Relaxed structures: WGe5C6

Hydrostatic pressure was applied to WGe5C6. The atoms and the lattice relaxed at each pressure.

WGe5C6 (C222), relaxed in HSEsol (our DFT code):
{"group": "C222", "cell": {"a": 4.56, "b": 13.901, "c": 4.583}, "sites": [["C", "4k", 0.25, 0.25, 0.7482], ["C", "8l", 0.2497, 0.4152, 0.2488], ["Ge", "2a", 0, 0, 0], ["Ge", "4g", 0, 0.3312, 0], ["Ge", "4h", 0, 0.1677, 0.5], ["W", "2c", 0, 0.5, 0.5]]}

WGe5C6 (C222), relaxed in AM05 (SIESTA):
{"group": "C222", "cell": {"a": 4.619, "b": 14.027, "c": 4.629}, "sites": [["C", "4k", 0.25, 0.25, 0.7494], ["C", "8l", 0.2482, 0.4158, 0.2512], ["Ge", "2a", 0, 0, 0], ["Ge", "4g", 0, 0.3317, 0], ["Ge", "4h", 0, 0.1677, 0.5], ["W", "2c", 0, 0.5, 0.5]]}

WGe5C6 (C222), at 3 GPa, relaxed in r2SCAN (our DFT code):
{"group": "C222", "cell": {"a": 4.578, "b": 13.907, "c": 4.591}, "sites": [["C", "4k", 0.25, 0.25, 0.7486], ["C", "8l", 0.2496, 0.0849, 0.2487], ["Ge", "2a", 0, 0, 0], ["Ge", "4g", 0, 0.3313, 0], ["Ge", "4h", 0, 0.1678, 0.5], ["W", "2c", 0, 0.5, 0.5]]}

WGe5C6 (C222), at 3 GPa, relaxed in PBEsol (our DFT code):
{"group": "C222", "cell": {"a": 4.571, "b": 13.88, "c": 4.583}, "sites": [["C", "4k", 0.25, 0.25, 0.7488], ["C", "8l", 0.2499, 0.0848, 0.2491], ["Ge", "2a", 0, 0, 0], ["Ge", "4g", 0, 0.3315, 0], ["Ge", "4h", 0, 0.1677, 0.5], ["W", "2c", 0, 0.5, 0.5]]}

WGe5C6 (C222), at 3 GPa, relaxed in r2SCAN+SOC (our DFT code):
{"group": "C222", "cell": {"a": 4.579, "b": 13.906, "c": 4.589}, "sites": [["C", "4k", 0.25, 0.25, 0.7486], ["C", "8l", 0.2495, 0.085, 0.2487], ["Ge", "2a", 0, 0, 0], ["Ge", "4g", 0, 0.3314, 0], ["Ge", "4h", 0, 0.1678, 0.5], ["W", "2c", 0, 0.5, 0.5]]}

WGe5C6 (C222), at 3 GPa, relaxed in HSEsol (our DFT code):
{"group": "C222", "cell": {"a": 4.536, "b": 13.837, "c": 4.56}, "sites": [["C", "4k", 0.25, 0.25, 0.748], ["C", "8l", 0.2498, 0.0849, 0.2483], ["Ge", "2a", 0, 0, 0], ["Ge", "4g", 0, 0.3311, 0], ["Ge", "4h", 0, 0.1677, 0.5], ["W", "2c", 0, 0.5, 0.5]]}

WGe5C6 (C222), at 3 GPa, relaxed in HSE06 (our DFT code):
{"group": "C222", "cell": {"a": 4.562, "b": 13.912, "c": 4.586}, "sites": [["C", "4k", 0.25, 0.25, 0.7481], ["C", "8l", 0.2499, 0.4152, 0.2486], ["Ge", "2a", 0, 0, 0], ["Ge", "4g", 0, 0.3311, 0], ["Ge", "4h", 0, 0.1677, 0.5], ["W", "2c", 0, 0.5, 0.5]]}

WGe5C6 (C222), at 6 GPa, relaxed in r2SCAN (our DFT code):
{"group": "C222", "cell": {"a": 4.555, "b": 13.841, "c": 4.568}, "sites": [["C", "4k", 0.25, 0.25, 0.7484], ["C", "8l", 0.249, 0.0851, 0.2481], ["Ge", "2a", 0, 0, 0], ["Ge", "4g", 0, 0.3313, 0], ["Ge", "4h", 0, 0.1678, 0.5], ["W", "2c", 0, 0.5, 0.5]]}

WGe5C6 (C222), at 6 GPa, relaxed in PBEsol (our DFT code):
{"group": "C222", "cell": {"a": 4.547, "b": 13.812, "c": 4.56}, "sites": [["C", "4k", 0.25, 0.25, 0.7486], ["C", "8l", 0.2494, 0.0849, 0.2485], ["Ge", "2a", 0, 0, 0], ["Ge", "4g", 0, 0.3314, 0], ["Ge", "4h", 0, 0.1677, 0.5], ["W", "2c", 0, 0.5, 0.5]]}

WGe5C6 (C222), at 6 GPa, relaxed in r2SCAN+SOC (our DFT code):
{"group": "C222", "cell": {"a": 4.555, "b": 13.84, "c": 4.567}, "sites": [["C", "4k", 0.25, 0.25, 0.7484], ["C", "8l", 0.249, 0.0851, 0.2481], ["Ge", "2a", 0, 0, 0], ["Ge", "4g", 0, 0.3313, 0], ["Ge", "4h", 0, 0.1678, 0.5], ["W", "2c", 0, 0.5, 0.5]]}

WGe5C6 (C222), at 6 GPa, relaxed in HSEsol (our DFT code):
{"group": "C222", "cell": {"a": 4.513, "b": 13.778, "c": 4.54}, "sites": [["C", "4k", 0.25, 0.25, 0.7478], ["C", "8l", 0.2494, 0.0851, 0.2477], ["Ge", "2a", 0, 0, 0], ["Ge", "4g", 0, 0.331, 0], ["Ge", "4h", 0, 0.1676, 0.5], ["W", "2c", 0, 0.5, 0.5]]}

WGe5C6 (C222), at 6 GPa, relaxed in HSE06 (our DFT code):
{"group": "C222", "cell": {"a": 4.538, "b": 13.85, "c": 4.564}, "sites": [["C", "4k", 0.25, 0.25, 0.7479], ["C", "8l", 0.2497, 0.085, 0.248], ["Ge", "2a", 0, 0, 0], ["Ge", "4g", 0, 0.331, 0], ["Ge", "4h", 0, 0.1676, 0.5], ["W", "2c", 0, 0.5, 0.5]]}

WGe5C6 (C222), at 12 GPa, relaxed in r2SCAN (our DFT code):
{"group": "C222", "cell": {"a": 4.511, "b": 13.721, "c": 4.527}, "sites": [["C", "4k", 0.25, 0.25, 0.748], ["C", "8l", 0.2481, 0.0854, 0.2471], ["Ge", "2a", 0, 0, 0], ["Ge", "4g", 0, 0.3312, 0], ["Ge", "4h", 0, 0.1678, 0.5], ["W", "2c", 0, 0.5, 0.5]]}

WGe5C6 (C222), at 12 GPa, relaxed in PBEsol (our DFT code):
{"group": "C222", "cell": {"a": 4.503, "b": 13.69, "c": 4.519}, "sites": [["C", "4k", 0.25, 0.25, 0.7483], ["C", "8l", 0.2484, 0.0852, 0.2474], ["Ge", "2a", 0, 0, 0], ["Ge", "4g", 0, 0.3313, 0], ["Ge", "4h", 0, 0.1677, 0.5], ["W", "2c", 0, 0.5, 0.5]]}

WGe5C6 (C222), at 12 GPa, relaxed in r2SCAN+SOC (our DFT code):
{"group": "C222", "cell": {"a": 4.512, "b": 13.72, "c": 4.525}, "sites": [["C", "4k", 0.25, 0.25, 0.748], ["C", "8l", 0.2481, 0.0854, 0.2471], ["Ge", "2a", 0, 0, 0], ["Ge", "4g", 0, 0.3312, 0], ["Ge", "4h", 0, 0.1678, 0.5], ["W", "2c", 0, 0.5, 0.5]]}

WGe5C6 (C222), at 12 GPa, relaxed in HSEsol (our DFT code):
{"group": "C222", "cell": {"a": 4.47, "b": 13.67, "c": 4.501}, "sites": [["C", "4k", 0.25, 0.25, 0.7474], ["C", "8l", 0.2487, 0.0853, 0.2467], ["Ge", "2a", 0, 0, 0], ["Ge", "4g", 0, 0.3309, 0], ["Ge", "4h", 0, 0.1676, 0.5], ["W", "2c", 0, 0.5, 0.5]]}

WGe5C6 (C222), at 12 GPa, relaxed in HSE06 (our DFT code):
{"group": "C222", "cell": {"a": 4.494, "b": 13.737, "c": 4.524}, "sites": [["C", "4k", 0.25, 0.25, 0.7475], ["C", "8l", 0.2489, 0.0853, 0.2469], ["Ge", "2a", 0, 0, 0], ["Ge", "4g", 0, 0.3309, 0], ["Ge", "4h", 0, 0.1676, 0.5], ["W", "2c", 0, 0.5, 0.5]]}

WGe5C6 (C222), at 12 GPa, relaxed in AM05 (SIESTA):
{"group": "C222", "cell": {"a": 4.523, "b": 13.755, "c": 4.537}, "sites": [["C", "4k", 0.25, 0.25, 0.7486], ["C", "8l", 0.2495, 0.0849, 0.2486], ["Ge", "2a", 0, 0, 0], ["Ge", "4g", 0, 0.3314, 0], ["Ge", "4h", 0, 0.1678, 0.5], ["W", "2c", 0, 0.5, 0.5]]}
